Relaxed structures: Zr3GeO8

In Zr3GeO8, one Ge atom in 4 was replaced by Cu, Te or Pt. All runs used one cell of 48 atoms, in which the atoms and the lattice relaxed.

Zr3GeO8 (I-42m), relaxed in HSE12:
{"group": "I-42m", "cell": {"a": 4.992, "c": 10.429}, "sites": [["Ge", "2b", 0, 0, 0.5], ["O", "8i", 0.1963, 0.1963, 0.1595], ["O", "8i", 0.2131, 0.2131, 0.411], ["Zr", "2a", 0, 0, 0], ["Zr", "4d", 0, 0.5, 0.25]]}

Cu substituting for Ge in Zr3GeO8 (I-42m), 1 in 4, spin-polarized, relaxed in HSE06:
{"group": "I-4m2", "cell": {"a": 7.077, "c": 20.922}, "sites": [["Cu", "2b", 0, 0, 0.5], ["Ge", "2a", 0, 0, 0], ["Ge", "2c", 0, 0.5, 0.25], ["Ge", "2d", 0, 0.5, 0.75], ["O", "8i", 0, 0.1961, 0.3296], ["O", "8i", 0, 0.1963, 0.8298], ["O", "8i", 0, 0.2133, 0.9555], ["O", "8i", 0, 0.221, 0.4539], ["O", "8i", 0, 0.2867, 0.7056], ["O", "8i", 0, 0.2867, 0.2056], ["O", "8i", 0, 0.3032, 0.5801], ["O", "8i", 0, 0.3034, 0.0799], ["Zr", "4e", 0, 0, 0.2499], ["Zr", "4f", 0, 0.5, 0.5008], ["Zr", "16j", 0.2497, 0.2499, 0.6252]]}

Cu substituting for Ge in Zr3GeO8 (I-42m), 1 in 4, spin-polarized, relaxed in PBEsol:
{"group": "I-4m2", "cell": {"a": 7.076, "c": 20.868}, "sites": [["Cu", "2b", 0, 0, 0.5], ["Ge", "2a", 0, 0, 0], ["Ge", "2c", 0, 0.5, 0.25], ["Ge", "2d", 0, 0.5, 0.75], ["O", "8i", 0, 0.1967, 0.3291], ["O", "8i", 0, 0.1973, 0.8294], ["O", "8i", 0, 0.2144, 0.9548], ["O", "8i", 0, 0.2222, 0.4534], ["O", "8i", 0, 0.2855, 0.705], ["O", "8i", 0, 0.2857, 0.2049], ["O", "8i", 0, 0.3011, 0.0793], ["O", "8i", 0, 0.3034, 0.5798], ["Zr", "4e", 0, 0, 0.2497], ["Zr", "4f", 0, 0.5, 0.5003], ["Zr", "16j", 0.2492, 0.2497, 0.625]]}

Cu substituting for Ge in Zr3GeO8 (I-42m), 1 in 4, spin-polarized, relaxed in r2SCAN:
{"group": "I-4m2", "cell": {"a": 7.099, "c": 20.996}, "sites": [["Cu", "2b", 0, 0, 0.5], ["Ge", "2a", 0, 0, 0], ["Ge", "2c", 0, 0.5, 0.25], ["Ge", "2d", 0, 0.5, 0.75], ["O", "8i", 0, 0.1957, 0.3297], ["O", "8i", 0, 0.196, 0.8299], ["O", "8i", 0, 0.213, 0.9555], ["O", "8i", 0, 0.2211, 0.4541], ["O", "8i", 0, 0.287, 0.7057], ["O", "8i", 0, 0.287, 0.2056], ["O", "8i", 0, 0.303, 0.0799], ["O", "8i", 0, 0.3037, 0.5802], ["Zr", "4e", 0, 0, 0.2498], ["Zr", "4f", 0, 0.5, 0.5006], ["Zr", "16j", 0.2495, 0.2498, 0.6251]]}

Cu substituting for Ge in Zr3GeO8 (I-42m), 1 in 4, spin-polarized, relaxed in r2SCAN+rVV10:
{"group": "I-4m2", "cell": {"a": 7.085, "c": 20.925}, "sites": [["Cu", "2b", 0, 0, 0.5], ["Ge", "2a", 0, 0, 0], ["Ge", "2c", 0, 0.5, 0.25], ["Ge", "2d", 0, 0.5, 0.75], ["O", "8i", 0, 0.1961, 0.3294], ["O", "8i", 0, 0.1965, 0.8296], ["O", "8i", 0, 0.213, 0.9553], ["O", "8i", 0, 0.2209, 0.4538], ["O", "8i", 0, 0.287, 0.7054], ["O", "8i", 0, 0.287, 0.2054], ["O", "8i", 0, 0.3026, 0.0796], ["O", "8i", 0, 0.3032, 0.5799], ["Zr", "4e", 0, 0, 0.2498], ["Zr", "4f", 0, 0.5, 0.5005], ["Zr", "16j", 0.2495, 0.2498, 0.6251]]}

Cu substituting for Ge in Zr3GeO8 (I-42m), 1 in 4, spin-polarized, relaxed in HSE12:
{"group": "I-4m2", "cell": {"a": 7.065, "c": 20.872}, "sites": [["Cu", "2b", 0, 0, 0.5], ["Ge", "2a", 0, 0, 0], ["Ge", "2c", 0, 0.5, 0.25], ["Ge", "2d", 0, 0.5, 0.75], ["O", "8i", 0, 0.1962, 0.3295], ["O", "8i", 0, 0.1963, 0.8297], ["O", "8i", 0, 0.2129, 0.9554], ["O", "8i", 0, 0.2203, 0.4539], ["O", "8i", 0, 0.2871, 0.2055], ["O", "8i", 0, 0.2871, 0.7055], ["O", "8i", 0, 0.3031, 0.5799], ["O", "8i", 0, 0.3037, 0.0798], ["Zr", "4e", 0, 0, 0.2499], ["Zr", "4f", 0, 0.5, 0.5008], ["Zr", "16j", 0.2498, 0.2499, 0.6252]]}

Te substituting for Ge in Zr3GeO8 (I-42m), 1 in 4, relaxed in HSE06:
{"group": "I-4m2", "cell": {"a": 7.124, "c": 20.93}, "sites": [["Ge", "2a", 0, 0, 0], ["Ge", "2c", 0, 0.5, 0.25], ["Ge", "2d", 0, 0.5, 0.75], ["O", "8i", 0, 0.1946, 0.3279], ["O", "8i", 0, 0.1962, 0.8295], ["O", "8i", 0, 0.2178, 0.9568], ["O", "8i", 0, 0.2423, 0.4484], ["O", "8i", 0, 0.2869, 0.577], ["O", "8i", 0, 0.2879, 0.0815], ["O", "8i", 0, 0.2881, 0.2054], ["O", "8i", 0, 0.2888, 0.705], ["Te", "2b", 0, 0, 0.5], ["Zr", "4e", 0, 0, 0.2495], ["Zr", "4f", 0, 0.5, 0.003], ["Zr", "16j", 0.2488, 0.2511, 0.1261]]}

Te substituting for Ge in Zr3GeO8 (I-42m), 1 in 4, relaxed in PBEsol:
{"group": "I-4m2", "cell": {"a": 7.122, "c": 20.874}, "sites": [["Ge", "2a", 0, 0, 0], ["Ge", "2c", 0, 0.5, 0.25], ["Ge", "2d", 0, 0.5, 0.75], ["O", "8i", 0, 0.1955, 0.3274], ["O", "8i", 0, 0.197, 0.8291], ["O", "8i", 0, 0.2195, 0.9561], ["O", "8i", 0, 0.2433, 0.4475], ["O", "8i", 0, 0.2855, 0.5764], ["O", "8i", 0, 0.2858, 0.0806], ["O", "8i", 0, 0.2871, 0.2046], ["O", "8i", 0, 0.2876, 0.7043], ["Te", "2b", 0, 0, 0.5], ["Zr", "4e", 0, 0, 0.2494], ["Zr", "4f", 0, 0.5, 0.0029], ["Zr", "16j", 0.2488, 0.2511, 0.1261]]}

Te substituting for Ge in Zr3GeO8 (I-42m), 1 in 4, relaxed in r2SCAN:
{"group": "I-4m2", "cell": {"a": 7.147, "c": 21.02}, "sites": [["Ge", "2a", 0, 0, 0], ["Ge", "2c", 0, 0.5, 0.25], ["Ge", "2d", 0, 0.5, 0.75], ["O", "8i", 0, 0.1943, 0.3281], ["O", "8i", 0, 0.1958, 0.8295], ["O", "8i", 0, 0.2175, 0.9569], ["O", "8i", 0, 0.2424, 0.4485], ["O", "8i", 0, 0.2881, 0.0816], ["O", "8i", 0, 0.2882, 0.5773], ["O", "8i", 0, 0.2883, 0.2056], ["O", "8i", 0, 0.2889, 0.7051], ["Te", "2b", 0, 0, 0.5], ["Zr", "4e", 0, 0, 0.2496], ["Zr", "4f", 0, 0.5, 0.0028], ["Zr", "16j", 0.2488, 0.2509, 0.1262]]}

Te substituting for Ge in Zr3GeO8 (I-42m), 1 in 4, relaxed in r2SCAN+rVV10:
{"group": "I-4m2", "cell": {"a": 7.133, "c": 20.942}, "sites": [["Ge", "2a", 0, 0, 0], ["Ge", "2c", 0, 0.5, 0.25], ["Ge", "2d", 0, 0.5, 0.75], ["O", "8i", 0, 0.1947, 0.3278], ["O", "8i", 0, 0.1962, 0.8293], ["O", "8i", 0, 0.2176, 0.9566], ["O", "8i", 0, 0.2422, 0.4482], ["O", "8i", 0, 0.2874, 0.0812], ["O", "8i", 0, 0.2877, 0.577], ["O", "8i", 0, 0.2884, 0.2053], ["O", "8i", 0, 0.289, 0.7048], ["Te", "2b", 0, 0, 0.5], ["Zr", "4e", 0, 0, 0.2496], ["Zr", "4f", 0, 0.5, 0.0028], ["Zr", "16j", 0.2488, 0.2509, 0.1261]]}

Te substituting for Ge in Zr3GeO8 (I-42m), 1 in 4, relaxed in HSE12:
{"group": "I-4m2", "cell": {"a": 7.112, "c": 20.878}, "sites": [["Ge", "2a", 0, 0, 0], ["Ge", "2c", 0, 0.5, 0.25], ["Ge", "2d", 0, 0.5, 0.75], ["O", "8i", 0, 0.1947, 0.3278], ["O", "8i", 0, 0.1962, 0.8294], ["O", "8i", 0, 0.2174, 0.9568], ["O", "8i", 0, 0.242, 0.4483], ["O", "8i", 0, 0.2869, 0.5769], ["O", "8i", 0, 0.288, 0.0814], ["O", "8i", 0, 0.2885, 0.2054], ["O", "8i", 0, 0.2892, 0.7049], ["Te", "2b", 0, 0, 0.5], ["Zr", "4e", 0, 0, 0.2495], ["Zr", "4f", 0, 0.5, 0.003], ["Zr", "16j", 0.2487, 0.2511, 0.1261]]}

Pt substituting for Ge in Zr3GeO8 (I-42m), 1 in 4, relaxed in HSE06:
{"group": "Imm2", "cell": {"a": 6.957, "b": 7.261, "c": 20.9}, "sites": [["Ge", "2a", 0, 0, 0.0011], ["Ge", "2a", 0, 0, 0.5025], ["Ge", "2b", 0, 0.5, 0.7551], ["O", "4c", 0.1987, 0.5, 0.5785], ["O", "4c", 0.1989, 0.5, 0.0789], ["O", "4c", 0.2082, 0.5, 0.7057], ["O", "4c", 0.2099, 0, 0.9534], ["O", "4c", 0.2103, 0, 0.4546], ["O", "4c", 0.2144, 0.5, 0.2074], ["O", "4c", 0.223, 0, 0.3302], ["O", "4c", 0.246, 0, 0.8263], ["O", "4d", 0, 0.1923, 0.6681], ["O", "4d", 0, 0.1927, 0.1664], ["O", "4d", 0, 0.2149, 0.5432], ["O", "4d", 0, 0.2153, 0.0425], ["O", "4d", 0, 0.2415, 0.2938], ["O", "4d", 0, 0.2745, 0.7942], ["O", "4d", 0, 0.3045, 0.42], ["O", "4d", 0, 0.3058, 0.9198], ["Pt", "2b", 0, 0.5, 0.27], ["Zr", "2a", 0, 0, 0.2462], ["Zr", "2a", 0, 0, 0.7449], ["Zr", "2b", 0, 0.5, 0.4986], ["Zr", "2b", 0, 0.5, 0.9992], ["Zr", "8e", 0.2481, 0.2432, 0.3743], ["Zr", "8e", 0.2489, 0.25, 0.123]]}

Pt substituting for Ge in Zr3GeO8 (I-42m), 1 in 4, relaxed in PBEsol:
{"group": "Imm2", "cell": {"a": 6.953, "b": 7.267, "c": 20.817}, "sites": [["Ge", "2a", 0, 0, 0.0015], ["Ge", "2a", 0, 0, 0.5029], ["Ge", "2b", 0, 0.5, 0.7557], ["O", "4c", 0.2006, 0.5, 0.578], ["O", "4c", 0.201, 0.5, 0.0785], ["O", "4c", 0.2083, 0.5, 0.7047], ["O", "4c", 0.2101, 0, 0.9525], ["O", "4c", 0.2104, 0, 0.4535], ["O", "4c", 0.2148, 0.5, 0.2067], ["O", "4c", 0.2261, 0, 0.3289], ["O", "4c", 0.2451, 0, 0.826], ["O", "4d", 0, 0.1924, 0.6686], ["O", "4d", 0, 0.1936, 0.1672], ["O", "4d", 0, 0.217, 0.5437], ["O", "4d", 0, 0.2173, 0.0431], ["O", "4d", 0, 0.241, 0.2946], ["O", "4d", 0, 0.2717, 0.7947], ["O", "4d", 0, 0.3047, 0.4204], ["O", "4d", 0, 0.3062, 0.9203], ["Pt", "2b", 0, 0.5, 0.2699], ["Zr", "2a", 0, 0, 0.2463], ["Zr", "2a", 0, 0, 0.7456], ["Zr", "2b", 0, 0.5, 0.4985], ["Zr", "2b", 0, 0.5, 0.9993], ["Zr", "8e", 0.2482, 0.2434, 0.3744], ["Zr", "8e", 0.2491, 0.2499, 0.1233]]}

Pt substituting for Ge in Zr3GeO8 (I-42m), 1 in 4, relaxed in r2SCAN:
{"group": "Imm2", "cell": {"a": 6.983, "b": 7.282, "c": 20.97}, "sites": [["Ge", "2a", 0, 0, 0.0019], ["Ge", "2a", 0, 0, 0.5033], ["Ge", "2b", 0, 0.5, 0.7555], ["O", "4c", 0.1985, 0.5, 0.5795], ["O", "4c", 0.1986, 0.5, 0.0799], ["O", "4c", 0.2081, 0.5, 0.7065], ["O", "4c", 0.2096, 0, 0.9543], ["O", "4c", 0.2101, 0, 0.4556], ["O", "4c", 0.2147, 0.5, 0.2079], ["O", "4c", 0.2215, 0, 0.3312], ["O", "4c", 0.2428, 0, 0.827], ["O", "4d", 0, 0.192, 0.669], ["O", "4d", 0, 0.1931, 0.1674], ["O", "4d", 0, 0.2148, 0.544], ["O", "4d", 0, 0.2151, 0.0433], ["O", "4d", 0, 0.2414, 0.2947], ["O", "4d", 0, 0.2756, 0.7949], ["O", "4d", 0, 0.3051, 0.4208], ["O", "4d", 0, 0.3062, 0.9207], ["Pt", "2b", 0, 0.5, 0.2706], ["Zr", "2a", 0, 0, 0.2472], ["Zr", "2a", 0, 0, 0.7463], ["Zr", "2b", 0, 0.5, 0.0002], ["Zr", "2b", 0, 0.5, 0.4995], ["Zr", "8e", 0.2483, 0.2434, 0.3753], ["Zr", "8e", 0.249, 0.25, 0.124]]}

Pt substituting for Ge in Zr3GeO8 (I-42m), 1 in 4, relaxed in r2SCAN+rVV10:
{"group": "Imm2", "cell": {"a": 6.97, "b": 7.269, "c": 20.886}, "sites": [["Ge", "2a", 0, 0, 0.0011], ["Ge", "2a", 0, 0, 0.5025], ["Ge", "2b", 0, 0.5, 0.7549], ["O", "4c", 0.1992, 0.5, 0.5784], ["O", "4c", 0.1994, 0.5, 0.0788], ["O", "4c", 0.2077, 0.5, 0.7052], ["O", "4c", 0.2093, 0, 0.9531], ["O", "4c", 0.2097, 0, 0.4543], ["O", "4c", 0.2145, 0.5, 0.2067], ["O", "4c", 0.223, 0, 0.3297], ["O", "4c", 0.2427, 0, 0.826], ["O", "4d", 0, 0.1922, 0.6684], ["O", "4d", 0, 0.1935, 0.1669], ["O", "4d", 0, 0.215, 0.5433], ["O", "4d", 0, 0.2152, 0.0426], ["O", "4d", 0, 0.2415, 0.2942], ["O", "4d", 0, 0.2749, 0.7942], ["O", "4d", 0, 0.3052, 0.4201], ["O", "4d", 0, 0.3062, 0.9201], ["Pt", "2b", 0, 0.5, 0.2696], ["Zr", "2a", 0, 0, 0.2464], ["Zr", "2a", 0, 0, 0.7456], ["Zr", "2b", 0, 0.5, 0.4986], ["Zr", "2b", 0, 0.5, 0.9994], ["Zr", "8e", 0.2483, 0.2435, 0.3744], ["Zr", "8e", 0.249, 0.25, 0.1232]]}

Pt substituting for Ge in Zr3GeO8 (I-42m), 1 in 4, relaxed in HSE12:
{"group": "Imm2", "cell": {"a": 6.946, "b": 7.247, "c": 20.848}, "sites": [["Ge", "2a", 0, 0, 0.001], ["Ge", "2a", 0, 0, 0.5024], ["Ge", "2b", 0, 0.5, 0.755], ["O", "4c", 0.1987, 0.5, 0.5785], ["O", "4c", 0.1989, 0.5, 0.0788], ["O", "4c", 0.2079, 0.5, 0.7057], ["O", "4c", 0.2097, 0, 0.9534], ["O", "4c", 0.21, 0, 0.4546], ["O", "4c", 0.214, 0.5, 0.2073], ["O", "4c", 0.2228, 0, 0.3301], ["O", "4c", 0.2463, 0, 0.8261], ["O", "4d", 0, 0.1923, 0.6682], ["O", "4d", 0, 0.1927, 0.1665], ["O", "4d", 0, 0.2145, 0.5433], ["O", "4d", 0, 0.2149, 0.0425], ["O", "4d", 0, 0.2418, 0.2938], ["O", "4d", 0, 0.2749, 0.7942], ["O", "4d", 0, 0.3045, 0.4201], ["O", "4d", 0, 0.3058, 0.9199], ["Pt", "2b", 0, 0.5, 0.2699], ["Zr", "2a", 0, 0, 0.2463], ["Zr", "2a", 0, 0, 0.745], ["Zr", "2b", 0, 0.5, 0.4986], ["Zr", "2b", 0, 0.5, 0.9992], ["Zr", "8e", 0.2481, 0.2432, 0.3744], ["Zr", "8e", 0.2489, 0.25, 0.1231]]}
